Relaxed structures: YMn2B2

One point defect at a time was put into YMn2B2: Mn vacancy; Y-on-Mn antisite; Mn-on-Y antisite. The perfect cell has 25 atoms. Its lattice was held, and the atoms relaxed.

A neutral Mn vacancy in YMn2B2 (I4/mmm), 25-atom cell, spin-polarized, relaxed in r2SCAN:
{"group": "I-4", "cell": {"a": 8.03, "c": 9.955}, "sites": [["B", "4f", 0, 0.5, 0.6021], ["B", "8g", 0.1035, 0.801, 0.3932], ["B", "8g", 0.1083, 0.7821, 0.1155], ["Mn", "2b", 0, 0, 0.5], ["Mn", "8g", 0.095, 0.3001, 0.4994], ["Mn", "8g", 0.0985, 0.2886, 0.0006], ["Y", "2c", 0, 0.5, 0.25], ["Y", "8g", 0.0969, 0.8042, 0.7533]]}

A neutral Mn vacancy in YMn2B2 (I4/mmm), 25-atom cell, spin-polarized, relaxed in PBEsol:
{"group": "I-4", "cell": {"a": 7.666, "c": 9.818}, "sites": [["B", "4f", 0, 0.5, 0.5825], ["B", "8g", 0.1094, 0.7937, 0.3683], ["B", "8g", 0.1133, 0.7893, 0.1355], ["Mn", "2b", 0, 0, 0.5], ["Mn", "8g", 0.0891, 0.273, 0.0059], ["Mn", "8g", 0.0942, 0.2835, 0.4943], ["Y", "2c", 0, 0.5, 0.25], ["Y", "8g", 0.0945, 0.8005, 0.7529]]}

A neutral Mn vacancy in YMn2B2 (I4/mmm), 25-atom cell, spin-polarized, relaxed in r2SCAN+rVV10:
{"group": "I-4", "cell": {"a": 8.011, "c": 9.907}, "sites": [["B", "4f", 0, 0.5, 0.603], ["B", "8g", 0.1036, 0.8009, 0.3913], ["B", "8g", 0.1083, 0.7825, 0.1171], ["Mn", "2b", 0, 0, 0.5], ["Mn", "8g", 0.095, 0.2999, 0.4992], ["Mn", "8g", 0.0986, 0.2882, 0.0008], ["Y", "2c", 0, 0.5, 0.25], ["Y", "8g", 0.0967, 0.804, 0.7533]]}

A neutral Y-on-Mn antisite in YMn2B2 (I4/mmm), 25-atom cell, spin-polarized, relaxed in r2SCAN:
{"group": "I-4", "cell": {"a": 8.03, "c": 9.955}, "sites": [["B", "4f", 0, 0.5, 0.6062], ["B", "8g", 0.0997, 0.8033, 0.386], ["B", "8g", 0.114, 0.7747, 0.1316], ["Mn", "2b", 0, 0, 0.5], ["Mn", "8g", 0.1023, 0.2974, 0.4972], ["Mn", "8g", 0.1023, 0.3071, 0.0016], ["Y", "2a", 0, 0, 0], ["Y", "2c", 0, 0.5, 0.25], ["Y", "8g", 0.0984, 0.7939, 0.7454]]}

A neutral Y-on-Mn antisite in YMn2B2 (I4/mmm), 25-atom cell, spin-polarized, relaxed in PBEsol:
{"group": "I-4", "cell": {"a": 7.666, "c": 9.818}, "sites": [["B", "4f", 0, 0.5, 0.6484], ["B", "8g", 0.0994, 0.8005, 0.3634], ["B", "8g", 0.1106, 0.7805, 0.1505], ["Mn", "2b", 0, 0, 0.5], ["Mn", "8g", 0.1063, 0.3237, 0.9967], ["Mn", "8g", 0.107, 0.3036, 0.5008], ["Y", "2a", 0, 0, 0], ["Y", "2c", 0, 0.5, 0.25], ["Y", "8g", 0.098, 0.7996, 0.7495]]}

A neutral Y-on-Mn antisite in YMn2B2 (I4/mmm), 25-atom cell, spin-polarized, relaxed in r2SCAN+rVV10:
{"group": "I-4", "cell": {"a": 8.011, "c": 9.907}, "sites": [["B", "4f", 0, 0.5, 0.6007], ["B", "8g", 0.1003, 0.8033, 0.3777], ["B", "8g", 0.1134, 0.7769, 0.1387], ["Mn", "2b", 0, 0, 0.5], ["Mn", "8g", 0.1035, 0.3058, 0.0031], ["Mn", "8g", 0.1036, 0.2957, 0.4951], ["Y", "2a", 0, 0, 0], ["Y", "2c", 0, 0.5, 0.25], ["Y", "8g", 0.097, 0.7931, 0.7459]]}

A neutral Mn-on-Y antisite in YMn2B2 (I4/mmm), 25-atom cell, spin-polarized, relaxed in r2SCAN:
{"group": "I4/m", "cell": {"a": 8.03, "c": 9.955}, "sites": [["B", "4e", 0, 0, 0.3592], ["B", "16i", 0.1019, 0.3025, 0.142], ["Mn", "2a", 0, 0, 0], ["Mn", "4d", 0, 0.5, 0.25], ["Mn", "16i", 0.099, 0.8023, 0.2478], ["Y", "8h", 0.1057, 0.3022, 0.5]]}

A neutral Mn-on-Y antisite in YMn2B2 (I4/mmm), 25-atom cell, spin-polarized, relaxed in PBEsol:
{"group": "I4/m", "cell": {"a": 7.666, "c": 9.818}, "sites": [["B", "4e", 0, 0, 0.3696], ["B", "16i", 0.0999, 0.2969, 0.1147], ["Mn", "2a", 0, 0, 0], ["Mn", "4d", 0, 0.5, 0.25], ["Mn", "16i", 0.0995, 0.7994, 0.2462], ["Y", "8h", 0.1013, 0.2992, 0.5]]}

A neutral Mn-on-Y antisite in YMn2B2 (I4/mmm), 25-atom cell, spin-polarized, relaxed in r2SCAN+rVV10:
{"group": "I4/m", "cell": {"a": 8.011, "c": 9.907}, "sites": [["B", "4e", 0, 0, 0.3608], ["B", "16i", 0.1019, 0.3023, 0.1403], ["Mn", "2a", 0, 0, 0], ["Mn", "4d", 0, 0.5, 0.25], ["Mn", "16i", 0.099, 0.8023, 0.2478], ["Y", "8h", 0.1053, 0.3021, 0.5]]}
